Relaxed structures: Ba4ScBi3O12

One point defect at a time was put into Ba4ScBi3O12: O vacancy (next to 2 Bi); Ba vacancy; Sc-on-Bi antisite. The perfect cell has 40 atoms. Its lattice was held, and the atoms relaxed.

A neutral O vacancy (next to 2 Bi) in Ba4ScBi3O12 (Im-3m), 40-atom cell, relaxed in r2SCAN:
{"group": "P-4m2", "cell": {"a": 8.571, "c": 8.571}, "sites": [["Ba", "4h", 0.2399, 0.2399, 0], ["Ba", "4i", 0.2552, 0.2552, 0.5], ["Bi", "2e", 0, 0, 0.2528], ["Bi", "2f", 0.5, 0.5, 0.242], ["Bi", "2g", 0, 0.5, 0.7519], ["O", "1a", 0, 0, 0], ["O", "1c", 0.5, 0.5, 0.5], ["O", "1d", 0, 0, 0.5], ["O", "2g", 0, 0.5, 0.5061], ["O", "2g", 0, 0.5, 0.9991], ["O", "4j", 0, 0.2537, 0.2409], ["O", "4j", 0, 0.2545, 0.7554], ["O", "4k", 0.2427, 0.5, 0.2646], ["O", "4k", 0.243, 0.5, 0.7551], ["Sc", "2g", 0, 0.5, 0.2526]]}

A neutral O vacancy (next to 2 Bi) in Ba4ScBi3O12 (Im-3m), 40-atom cell, relaxed in PBEsol:
{"group": "P-4m2", "cell": {"a": 8.538, "c": 8.538}, "sites": [["Ba", "4h", 0.2384, 0.2384, 0], ["Ba", "4i", 0.257, 0.257, 0.5], ["Bi", "2e", 0, 0, 0.2531], ["Bi", "2f", 0.5, 0.5, 0.2403], ["Bi", "2g", 0, 0.5, 0.7528], ["O", "1a", 0, 0, 0], ["O", "1c", 0.5, 0.5, 0.5], ["O", "1d", 0, 0, 0.5], ["O", "2g", 0, 0.5, 0.0017], ["O", "2g", 0, 0.5, 0.5051], ["O", "4j", 0, 0.2535, 0.7569], ["O", "4j", 0, 0.2542, 0.238], ["O", "4k", 0.2427, 0.5, 0.2679], ["O", "4k", 0.2441, 0.5, 0.7576], ["Sc", "2g", 0, 0.5, 0.2528]]}

A neutral Ba vacancy in Ba4ScBi3O12 (Im-3m), 40-atom cell, relaxed in r2SCAN:
{"group": "R-3m", "cell": {"a": 12.122, "c": 14.846}, "sites": [["Ba", "3b", 0, 0, 0.5], ["Ba", "9d", 0, 0.5, 0.5], ["Ba", "9e", 0, 0.5, 0], ["Bi", "18h", 0.0035, 0.5017, 0.7497], ["O", "18f", 0, 0.2618, 0], ["O", "18g", 0, 0.2493, 0.5], ["O", "18h", 0.0836, 0.1671, 0.6643], ["O", "18h", 0.0874, 0.1749, 0.1756], ["Sc", "6c", 0, 0, 0.2461]]}

A neutral Ba vacancy in Ba4ScBi3O12 (Im-3m), 40-atom cell, relaxed in PBEsol:
{"group": "R-3m", "cell": {"a": 12.075, "c": 14.788}, "sites": [["Ba", "3b", 0, 0, 0.5], ["Ba", "9d", 0, 0.5, 0.5], ["Ba", "9e", 0, 0.5, 0], ["Bi", "18h", 0.0034, 0.5017, 0.7499], ["O", "18f", 0, 0.2636, 0], ["O", "18g", 0, 0.2489, 0.5], ["O", "18h", 0.083, 0.166, 0.6643], ["O", "18h", 0.0874, 0.1748, 0.1768], ["Sc", "6c", 0, 0, 0.247]]}

A neutral Sc-on-Bi antisite in Ba4ScBi3O12 (Im-3m), 40-atom cell, relaxed in r2SCAN:
{"group": "P4/mmm", "cell": {"a": 8.571, "c": 8.571}, "sites": [["Ba", "8r", 0.2441, 0.2441, 0.2539], ["Bi", "1c", 0.5, 0.5, 0], ["Bi", "2e", 0, 0.5, 0.5], ["Bi", "2f", 0, 0.5, 0], ["O", "2g", 0, 0, 0.2518], ["O", "2h", 0.5, 0.5, 0.2607], ["O", "4i", 0, 0.5, 0.2525], ["O", "4l", 0, 0.251, 0], ["O", "4m", 0, 0.2524, 0.5], ["O", "4n", 0.2418, 0.5, 0], ["O", "4o", 0.2446, 0.5, 0.5], ["Sc", "1a", 0, 0, 0], ["Sc", "1b", 0, 0, 0.5], ["Sc", "1d", 0.5, 0.5, 0.5]]}

A neutral Sc-on-Bi antisite in Ba4ScBi3O12 (Im-3m), 40-atom cell, relaxed in PBEsol:
{"group": "P4/mmm", "cell": {"a": 8.538, "c": 8.538}, "sites": [["Ba", "8r", 0.243, 0.243, 0.2541], ["Bi", "1c", 0.5, 0.5, 0], ["Bi", "2e", 0, 0.5, 0.5], ["Bi", "2f", 0, 0.5, 0], ["O", "2g", 0, 0, 0.2519], ["O", "2h", 0.5, 0.5, 0.2585], ["O", "4i", 0, 0.5, 0.2527], ["O", "4l", 0, 0.249, 0], ["O", "4m", 0, 0.2507, 0.5], ["O", "4n", 0.2449, 0.5, 0], ["O", "4o", 0.247, 0.5, 0.5], ["Sc", "1a", 0, 0, 0], ["Sc", "1b", 0, 0, 0.5], ["Sc", "1d", 0.5, 0.5, 0.5]]}
